Monoclinic Ni3PdAg from first principles

Ni3PdAg was built from Pd4Ag (Immm) by replacing 75% of the Pd by Ni in an ordered pattern.

The DFT code relaxed the cell in r2SCAN, with the DFT code's soft PAW datasets, plane waves to 500 eV, Gaussian smearing of 0.1 eV. A copy was also relaxed with the hybrid HSE06 and PBEsol.

Computing times, on virtual CPUs of a shared AMD EPYC server
Method | k-points | One run
r2SCAN | 7×7×7 | 2.3 min on 2 CPUs
PBEsol | 7×7×7 | 89 s on 2 CPUs
r2SCAN+rVV10 | 7×7×7 | 1.8 min on 2 CPUs
HSE06 | 7×7×7 | 4.3 min on 16 CPUs
PBEsol+DMFT (w2dynamics) | 8×8×8 | not given
One run is the wall time to compute the 10-atom cell from scratch, at fixed geometry with those k-points, plus any analysis of its bands, orbitals and charges, which differs between methods. DMFT's k-points and times are for primitive cells, which can have fewer atoms, and one run covers its bands and all the iterations of its loop.

r2SCAN tends to overstate a metal's moments. HSE06 tends to make a metal's bands too wide and its moments too large, so a GGA is often nearer to measurement. The density of states is a broadened average over interpolated bands, and can be 20% or more from the value at the Fermi level itself. The spins were started parallel, and another order may lie lower.

The crystal is monoclinic (C2/c). Its primitive cell in POSCAR format:
Ni3PdAg
1.0
2.626 3.6703 0
2.6374 -3.6784 0
-1.313 -1.8351 -6.6901
Pd Ni Ag
2 6 2
Direct
0.3019 0.5 0.6038
0.1981 0 0.3962
0.7968 0 0.5935
0.7032 0.5 0.4065
0.1089 0.5 0.2179
0.6108 0 0.2217
0.3911 0 0.7821
0.8892 0.5 0.7783
0.9945 0 0.9889
0.5055 0.5 0.0111

Property | r2SCAN | HSE06 | PBEsol
Formation energy (eV/atom) | 0.167 | −0.093 | 0.159
Spin moment per atom (μB) | 0.50 | 0.60 | 0.39
Volume per atom (Å³) | 12.94 | 13.92 | 12.55
Bulk modulus (GPa) | n/a | n/a | 187
Density of states within 0.4 eV of E_F (states/eV per atom) | 0.90 | 0.27 | 1.42
Shear modulus (GPa) | n/a | n/a | 66

It has no band gap in r2SCAN, and the states at the Fermi level are mainly Ni d. It has none in HSE06 either. The force field EAM disagrees on the shear modulus, giving 37 GPa. Dynamical mean-field theory (PBEsol+DMFT in w2dynamics; U = 8.5 eV and J = 0.93 eV on Ni d; U = 5.1 eV and J = 0.7 eV on Pd d) describes the paramagnet at 600 K. Such results depend on U and J. The paramagnet is a Fermi liquid. It has a mass enhancement of 3.3 and no large unscreened d moment.

At 0 K, r2SCAN finds no imaginary vibration at the zone centre. In r2SCAN it is unstable against its elements.